TiNbCo2Al10 (I4/mmm)

This crystal was built from HfCoAl5 (P4/mmm) by replacing Hf by Nb, then replacing 50% of the Nb by Ti in an ordered pattern.

Method
Structure relaxed by r2SCAN in the program VASP. Also run on that structure: the hybrid HSE06 (VASP). Relaxed separately: PBEsol (VASP) and the machine-learned potential PET-OMat-S.

Computing times, on virtual CPUs of a shared Intel Xeon server
Method | k-points | One run
r2SCAN (VASP) | 6×6×6 | not given
r2SCAN (GPAW) | 6×6×6 | 6.9 min on 8 CPUs
PBEsol (VASP) | 6×6×6 | not given
r2SCAN-L (VASP) | 6×6×6 | not given
HSE06 (VASP) | 6×6×6 | not given
PET-OMat-S | n/a | under 1 s on 1 CPU
One run is the wall time to compute the 14-atom cell from scratch, at fixed geometry with those k-points, plus any analysis of its bands, orbitals and charges, which differs between methods. HSE06 (VASP) takes its exact exchange from every second k-point along each axis.

The properties listed below are for a state with no moment on Co. HSE06 tends to make a metal's bands too wide and its moments too large, so a GGA is often nearer to measurement. The density of states is a broadened average over interpolated bands, and can be 20% or more from the value at the Fermi level itself.

Structure
The crystal is tetragonal (I4/mmm). Its primitive cell in POSCAR format:
TiNbCo2Al10
1.0
-4.0318 4.0318 0
-4.0318 -4.0318 0
4.0318 0 6.4981
Al Co Ti Nb
10 2 1 1
Direct
0 0.5 0
0.5 0 0
0.3993 0.9011 0.3004
0.9011 0.3993 0.3004
0.6007 0.0989 0.6996
0.0989 0.6007 0.6996
0.9011 0.9011 0.3004
0.3993 0.3993 0.3004
0.0989 0.0989 0.6996
0.6007 0.6007 0.6996
0.2508 0.2508 0.5016
0.7492 0.7492 0.4984
0 0 0
0.5 0.5 0

Properties
Method | Formation energy (eV/atom) | Volume per atom (Å³) | Bulk modulus (GPa) | Density of states within 0.4 eV of E_F (states/eV per atom)
r2SCAN | −0.417 | 15.09 | n/a | 0.42
HSE06 | n/a | n/a | n/a | 0.31
PBEsol | −0.407 | 15.05 | n/a | 0.47
PET-OMat-S | −0.413 | 15.46 | 112 | n/a

It has no band gap in r2SCAN, and the states at the Fermi level are mainly Co d, Ti d and Nb d. It has none in HSE06 either.

Stability
At 0 K, PET-OMat-S finds it unstable, with imaginary vibration in a supercell of 56 atoms (down to 58i cm⁻¹).